Relaxed structures: Ba2ZrSnO6

A uniaxial stress strained Ba2ZrSnO6 along [001]. Positive strain is tensile. The atoms and the rest of the lattice relaxed, so that the only stress is the imposed one.

Ba2ZrSnO6 (P4/mmm), relaxed in PBEsol (VASP):
{"group": "P4/mmm", "cell": {"a": 4.166, "c": 8.26}, "sites": [["Ba", "2h", 0.5, 0.5, 0.2469], ["O", "2e", 0, 0.5, 0.5], ["O", "2f", 0, 0.5, 0], ["O", "2g", 0, 0, 0.2478], ["Sn", "1a", 0, 0, 0], ["Zr", "1b", 0, 0, 0.5]]}

Ba2ZrSnO6 (P4/mmm), -1.5% uniaxial strain along [001], relaxed in PBEsol (VASP):
{"group": "P4/mmm", "cell": {"a": 4.18, "c": 8.136}, "sites": [["Ba", "2h", 0.5, 0.5, 0.247], ["O", "2e", 0, 0.5, 0.5], ["O", "2f", 0, 0.5, 0], ["O", "2g", 0, 0, 0.2477], ["Sn", "1a", 0, 0, 0], ["Zr", "1b", 0, 0, 0.5]]}

Ba2ZrSnO6 (P4/mmm), +1.5% uniaxial strain along [001], relaxed in PBEsol (VASP):
{"group": "P4/mmm", "cell": {"a": 4.152, "c": 8.384}, "sites": [["Ba", "2h", 0.5, 0.5, 0.2467], ["O", "2e", 0, 0.5, 0.5], ["O", "2f", 0, 0.5, 0], ["O", "2g", 0, 0, 0.2479], ["Sn", "1a", 0, 0, 0], ["Zr", "1b", 0, 0, 0.5]]}

Ba2ZrSnO6 (P4/mmm), +3% uniaxial strain along [001], relaxed in PBEsol (VASP):
{"group": "P4/mmm", "cell": {"a": 4.139, "c": 8.508}, "sites": [["Ba", "2h", 0.5, 0.5, 0.2466], ["O", "2e", 0, 0.5, 0.5], ["O", "2f", 0, 0.5, 0], ["O", "2g", 0, 0, 0.248], ["Sn", "1a", 0, 0, 0], ["Zr", "1b", 0, 0, 0.5]]}

Ba2ZrSnO6 (P4/mmm), +3% uniaxial strain along [001], relaxed in r2SCAN (GPAW):
{"group": "P4/mmm", "cell": {"a": 4.151, "c": 8.54}, "sites": [["Ba", "2h", 0.5, 0.5, 0.2459], ["O", "2e", 0, 0.5, 0.5], ["O", "2f", 0, 0.5, 0], ["O", "2g", 0, 0, 0.2467], ["Sn", "1a", 0, 0, 0], ["Zr", "1b", 0, 0, 0.5]]}

Ba2ZrSnO6 (P4/mmm), +3% uniaxial strain along [001], other dimensions held, relaxed in PBEsol (VASP):
{"group": "P4/mmm", "cell": {"a": 4.166, "c": 8.508}, "sites": [["Ba", "2h", 0.5, 0.5, 0.2466], ["O", "2e", 0, 0.5, 0.5], ["O", "2f", 0, 0.5, 0], ["O", "2g", 0, 0, 0.248], ["Sn", "1a", 0, 0, 0], ["Zr", "1b", 0, 0, 0.5]]}
